Computed properties of Ag2Cu3Al5 (Cm)

The starting structure is that of AlCu (C2/m), with 2/5 of the Cu replaced by Ag in one ordered arrangement.

r2SCAN: meta-GGA DFT (VASP), gave the structure
PET-OMat-S: machine-learned potential, relaxed for itself

Computing times, on virtual CPUs of a shared Intel Xeon server
Method | k-points | One run
r2SCAN (VASP) | 8×8×8 | not given
r2SCAN (GPAW) | 8×8×8 | 9.6 min on 8 CPUs
PET-OMat-S | n/a | under 1 s on 1 CPU
One run is the wall time to compute the 10-atom cell from scratch, at fixed geometry with those k-points, plus any analysis of its bands, orbitals and charges, which differs between methods.

The density of states is a broadened average over interpolated bands, and can be 20% or more from the value at the Fermi level itself.

The crystal is monoclinic, Cm (No. 8), with a = 12.382 Å, b = 4.142 Å, c = 7.220 Å, β = 124.9°. Its sites are Al 2a (0.5075, 0, 0.513), 2a (0.1605, 0, 0.487), 2a (0.8501, 0, 0.556), 2a (0.3764, 0, 0.971), 2a (0.6072, 0, 0.976); Cu 2a (0.9949, 0, 0.982), 2a (0.7426, 0, 0.758), 2a (0.1116, 0, 0.779); Ag 2a (0.2530, 0, 0.253), 2a (0.8962, 0, 0.225).

Property | Method and value
Formation energy (eV/atom) | r2SCAN gives −0.118, PET-OMat-S gives −0.115
Bulk modulus (GPa) | PET-OMat-S gives 96
Density of states within 0.4 eV of E_F (states/eV per atom) | r2SCAN gives 0.22

The force field EAM has no result, as it relaxes the crystal to another structure.

At 0 K, PET-OMat-S finds no imaginary vibration in a supercell of 80 atoms.